Relaxed structures: ScRuGa

Superlattices of ScRuGa and ScNiGa were built with (001) interfaces. Each has n planes of Ru and then n of Ni, and n was varied. Indices refer to the conventional cell of the ordered crystal (Imma). On the tetragonal axes of the simpler crystal in which Ga and Ru aren't told apart, (001) is of the type {001}. Each stands free: its atoms and lattice relaxed, so the two kinds of layer share one in-plane lattice. The two pure crystals are given unstrained, in the same structure.

ScRuGa (Imma), relaxed in PBEsol:
{"group": "Imma", "cell": {"a": 5.184, "b": 5.438, "c": 6.835}, "sites": [["Ga", "4c", 0.25, 0.25, 0.25], ["Ru", "4a", 0, 0, 0], ["Sc", "4e", 0, 0.25, 0.6397]]}

ScRuGa (Imma), relaxed in r2SCAN+rVV10:
{"group": "Imma", "cell": {"a": 5.184, "b": 5.466, "c": 6.862}, "sites": [["Ga", "4c", 0.25, 0.25, 0.25], ["Ru", "4a", 0, 0, 0], ["Sc", "4e", 0, 0.25, 0.6391]]}

ScRuGa (Imma), relaxed in HSE06:
{"group": "Imma", "cell": {"a": 5.231, "b": 5.576, "c": 6.731}, "sites": [["Ga", "4c", 0.25, 0.25, 0.25], ["Ru", "4a", 0, 0, 0], ["Sc", "4e", 0, 0.25, 0.643]]}

ScRuGa (Imma), relaxed in HISS:
{"group": "Imma", "cell": {"a": 5.183, "b": 5.586, "c": 6.712}, "sites": [["Ga", "4c", 0.25, 0.25, 0.25], ["Ru", "4a", 0, 0, 0], ["Sc", "4e", 0, 0.25, 0.6416]]}

Sc2NiRuGa2 (Pmma), 1 + 1 superlattice, relaxed in PBEsol:
{"group": "Pmma", "cell": {"a": 5.161, "b": 5.141, "c": 6.987}, "sites": [["Ga", "4k", 0.25, 0.2478, 0.2363], ["Ni", "2a", 0, 0, 0], ["Ru", "2d", 0, 0.5, 0.5], ["Sc", "2e", 0.25, 0, 0.6248], ["Sc", "2f", 0.25, 0.5, 0.8592]]}

Sc2NiRuGa2 (Pmma), 1 + 1 superlattice, relaxed in r2SCAN+rVV10:
{"group": "Pmma", "cell": {"a": 5.172, "b": 5.143, "c": 7.027}, "sites": [["Ga", "4k", 0.25, 0.2477, 0.2359], ["Ni", "2a", 0, 0, 0], ["Ru", "2d", 0, 0.5, 0.5], ["Sc", "2e", 0.25, 0, 0.6252], ["Sc", "2f", 0.25, 0.5, 0.8605]]}

Sc2NiRuGa2 (Pmma), 1 + 1 superlattice, relaxed in HSE06:
{"group": "Pmma", "cell": {"a": 5.237, "b": 5.204, "c": 6.961}, "sites": [["Ga", "4k", 0.25, 0.2482, 0.2367], ["Ni", "2a", 0, 0, 0], ["Ru", "2d", 0, 0.5, 0.5], ["Sc", "2e", 0.25, 0, 0.6245], ["Sc", "2f", 0.25, 0.5, 0.8529]]}

Sc2NiRuGa2 (Pmma), 1 + 1 superlattice, relaxed in HISS:
{"group": "Pmma", "cell": {"a": 5.234, "b": 5.185, "c": 6.924}, "sites": [["Ga", "4k", 0.25, 0.2486, 0.2358], ["Ni", "2a", 0, 0, 0], ["Ru", "2d", 0, 0.5, 0.5], ["Sc", "2e", 0.25, 0, 0.6247], ["Sc", "2f", 0.25, 0.5, 0.8521]]}

Sc2NiRuGa2 (Pmma), 2 + 2 superlattice, relaxed in r2SCAN:
{"group": "Pmma", "cell": {"a": 5.16, "b": 5.183, "c": 14.113}, "sites": [["Ga", "2b", 0, 0.5, 0], ["Ga", "2d", 0, 0.5, 0.5], ["Ga", "4i", 0.0029, 0, 0.2398], ["Ni", "4k", 0.25, 0.2498, 0.1211], ["Ru", "4k", 0.25, 0.2463, 0.6282], ["Sc", "2e", 0.25, 0, 0.4389], ["Sc", "2e", 0.25, 0, 0.9445], ["Sc", "2f", 0.25, 0.5, 0.3092], ["Sc", "2f", 0.25, 0.5, 0.8079]]}

Sc2NiRuGa2 (Pmma), 2 + 2 superlattice, relaxed in PBEsol:
{"group": "Pmma", "cell": {"a": 5.142, "b": 5.153, "c": 13.997}, "sites": [["Ga", "2b", 0, 0.5, 0], ["Ga", "2d", 0, 0.5, 0.5], ["Ga", "4i", 0.003, 0, 0.2401], ["Ni", "4k", 0.25, 0.2495, 0.121], ["Ru", "4k", 0.25, 0.2471, 0.6283], ["Sc", "2e", 0.25, 0, 0.4391], ["Sc", "2e", 0.25, 0, 0.9448], ["Sc", "2f", 0.25, 0.5, 0.3092], ["Sc", "2f", 0.25, 0.5, 0.8076]]}

Sc2NiRuGa2 (Pmma), 2 + 2 superlattice, relaxed in r2SCAN+rVV10:
{"group": "Pmma", "cell": {"a": 5.142, "b": 5.167, "c": 14.072}, "sites": [["Ga", "2b", 0, 0.5, 0], ["Ga", "2d", 0, 0.5, 0.5], ["Ga", "4i", 0.003, 0, 0.2397], ["Ni", "4k", 0.25, 0.25, 0.1211], ["Ru", "4k", 0.25, 0.2465, 0.6283], ["Sc", "2e", 0.25, 0, 0.4387], ["Sc", "2e", 0.25, 0, 0.9445], ["Sc", "2f", 0.25, 0.5, 0.309], ["Sc", "2f", 0.25, 0.5, 0.8083]]}

Sc2NiRuGa2 (Pmma), 2 + 2 superlattice, relaxed in HSE06:
{"group": "Pmma", "cell": {"a": 5.194, "b": 5.222, "c": 13.99}, "sites": [["Ga", "2b", 0, 0.5, 0], ["Ga", "2d", 0, 0.5, 0.5], ["Ga", "4i", 0.0027, 0, 0.2407], ["Ni", "4k", 0.25, 0.249, 0.1216], ["Ru", "4k", 0.25, 0.2453, 0.6275], ["Sc", "2e", 0.25, 0, 0.4413], ["Sc", "2e", 0.25, 0, 0.9447], ["Sc", "2f", 0.25, 0.5, 0.3102], ["Sc", "2f", 0.25, 0.5, 0.8035]]}

ScNiGa (Imma), relaxed in PBEsol:
{"group": "Imma", "cell": {"a": 5.049, "b": 5.115, "c": 6.861}, "sites": [["Ga", "4a", 0, 0, 0], ["Ni", "4d", 0.25, 0.25, 0.75], ["Sc", "4e", 0, 0.25, 0.3835]]}

ScNiGa (Imma), relaxed in r2SCAN+rVV10:
{"group": "Imma", "cell": {"a": 5.067, "b": 5.108, "c": 6.896}, "sites": [["Ga", "4a", 0, 0, 0], ["Ni", "4d", 0.25, 0.25, 0.75], ["Sc", "4e", 0, 0.25, 0.3826]]}

ScNiGa (Imma), relaxed in HSE06:
{"group": "Imma", "cell": {"a": 5.111, "b": 5.155, "c": 6.909}, "sites": [["Ga", "4a", 0, 0, 0], ["Ni", "4d", 0.25, 0.25, 0.75], ["Sc", "4e", 0, 0.25, 0.3831]]}

ScNiGa (Imma), relaxed in HISS:
{"group": "Imma", "cell": {"a": 5.104, "b": 5.115, "c": 6.896}, "sites": [["Ga", "4a", 0, 0, 0], ["Ni", "4d", 0.25, 0.25, 0.75], ["Sc", "4e", 0, 0.25, 0.382]]}
